Tetragonal Hf5MnBi2 from first principles

The starting structure is that of Hf5MnSb2 (I4/mcm), with Sb replaced by Bi.

Method
VASP relaxed the atoms and the lattice in PBE, with PBE PAW potentials (Mn_pv, Hf_pv, Bi), a 520 eV cutoff, Gaussian smearing of 0.1 eV and 5×5×5 k-points along the computed cell's own vectors. The spins are collinear and spin–orbit coupling is left out, so no moment has an orbital part. An atom's moment is the part within a sphere round it, so the atoms' moments needn't add up to the cell's.

Computing times, on virtual CPUs of a shared server
Method | k-points | Work | Runs | Total CPU time
PBE (VASP) | 5×5×5 | 1 cell of 16 atoms, relaxed | 4 | 1.8 h
A total includes any relaxation, mostly from another method's geometry, and further runs for band edges, spin states, other properties or references, whose cells and meshes can differ.

The PBE formation energy is against the pure elements, each relaxed by the same method, and has no fitted corrections. In a test on known compounds, such values lay typically 0.05 eV per atom from measured enthalpies, and over 0.18 in one case of ten. It doesn't show whether the crystal is stable against other compounds.

Structure
The crystal is tetragonal (I4/mcm). Its 16-atom cell in fractional coordinates:
a, b, c = 8.368, 8.368, 8.368 Å; α, β, γ = 96.65°, 96.65°, 140.21°
Mn 0.75 0.75 0
Mn 0.25 0.25 0
Hf 0.6937 0.5648 0.2585
Hf 0.3063 0.4352 0.7415
Hf 0.5648 0.3063 0.8711
Hf 0.1937 0.9352 0.1289
Hf 0.4352 0.6937 0.1289
Hf 0.8063 0.0648 0.8711
Hf 0.0648 0.1937 0.2585
Hf 0.9352 0.8063 0.7415
Hf 0.25 0.75 0.5
Hf 0.75 0.25 0.5
Bi 0.1663 0.6663 0.8327
Bi 0.8337 0.3337 0.1673
Bi 0.6663 0.8337 0.5
Bi 0.3337 0.1663 0.5

Spin moments in μB, in the same order of atoms:
PBE: 0.00 0.00 0.00 0.00 0.00 0.00 0.00 0.00 0.00 0.00 0.00 0.00 0.00 0.00 0.00 0.00

Results
Net spin moment of the 16-atom cell: PBE gives 0.00 μB
Formation energy: PBE gives −0.174 eV/atom
Volume: PBE gives 22.04 Å³ per atom

In PBE the state given has no atom with a moment of 0.1 μB or more, and no gap or one of under 0.1 eV. Its spins started with sizes of 4 μB on Mn. The crystal was first relaxed from a start with parallel spins, and one other pattern of signs was then tried at that geometry. That ended with much the same moments as the first. An order that wasn't tried may lie lower. The relaxation kept the symmetry of the atoms and their starting spins. Any distortions of under 0.02 Å were then averaged out.